Relaxed structures: Na2InSbIBr5

In Na2InSbIBr5, every Sb atom was replaced by As, Y or La. Each began in the structure of Na2InSbIBr5, and the atoms and the lattice relaxed within its symmetry.

Na2InSbIBr5 (P1), relaxed in LDA (CP2K):
10
Lattice="3.7933 2.2876 6.8158 -3.528 2.1654 6.7102 0.0273 -4.255 6.7025" pbc="T T T"
Sb 0.072 0.026 6.536
Na 3.674 2.217 6.714
Br -2.077 0.336 8.297
Br 1.304 1.815 8.271
I 0.993 -2.075 8.403
Na 0.154 0.169 10.537
Br 2.798 0.177 11.715
Br -1.097 2.453 11.676
Br -1.143 -2.084 11.807
In 0.469 0.169 16.402

Na2InAsIBr5 (P1), relaxed in LDA (CP2K):
10
Lattice="3.7984 2.1687 6.7186 -3.4948 2.0888 6.5809 0.0816 -4.1713 6.6232" pbc="T T T"
As 0.11 0.018 6.454
Na 3.681 2.054 6.687
I 1.192 -1.935 8.146
Br -1.969 0.153 8.081
Br 1.19 1.815 8.071
Na 0.234 0.089 10.43
Br -1.223 2.329 11.489
Br -1.037 -2.268 11.595
Br 2.897 0.216 11.641
In 0.507 0.095 16.253

Na2InYIBr5 (P1), relaxed in LDA (CP2K):
10
Lattice="3.7476 2.2254 6.7456 -3.5331 2.1431 6.6554 0.0359 -4.2993 6.6802" pbc="T T T"
Y 0.04 0.02 6.457
Na 3.635 2.161 6.644
Br -2.075 0.313 8.207
Br 1.345 1.704 8.246
I 0.955 -2.121 8.35
Na 0.105 0.097 10.44
Br -1.182 2.334 11.617
Br 2.731 0.187 11.704
Br -1.078 -2.198 11.774
In 0.429 0.048 16.167

Na2InLaIBr5 (P1), relaxed in LDA (CP2K):
10
Lattice="3.8027 2.2963 6.7608 -3.63 2.221 6.6924 0.0216 -4.3628 6.6803" pbc="T T T"
La 0.015 0.04 6.358
Na 3.702 2.242 6.751
Br -2.137 0.386 8.302
Br 1.373 1.772 8.302
I 0.906 -2.156 8.439
Na 0.081 0.153 10.414
Br 2.698 0.056 11.687
Br -1.049 2.454 11.673
Br -1.251 -2.048 11.778
In 0.363 0.111 16.16

Na2InYIBr5 (P1), held on the lattice of Na2InSbIBr5, relaxed in r2SCAN (our DFT code):
10
Lattice="3.8776 2.2972 7.0596 -3.6141 2.2137 6.9413 0.0603 -4.3753 6.9585" pbc="T T T"
Y 0.059 0.061 6.738
Na 3.784 2.229 6.949
Br -2.11 0.302 8.508
Br 1.368 1.807 8.551
I 1.029 -2.121 8.674
Na 0.18 0.137 10.833
Br -1.162 2.349 12.216
Br -1.034 -2.208 12.289
Br 2.807 0.27 12.306
In 0.455 0.099 16.918

Na2InYIBr5 (P1), held on the lattice of Na2InSbIBr5, relaxed in LDA (CP2K):
10
Lattice="3.7929 2.2865 6.817 -3.5285 2.1657 6.7114 0.028 -4.2541 6.7036" pbc="T T T"
Y 0.057 0.061 6.506
Na 3.676 2.222 6.714
Br -2.056 0.342 8.267
Br 1.349 1.773 8.29
I 0.979 -2.077 8.399
Na 0.138 0.157 10.5
Br -1.143 2.391 11.745
Br -1.084 -2.123 11.839
Br 2.774 0.305 11.81
In 0.454 0.152 16.305
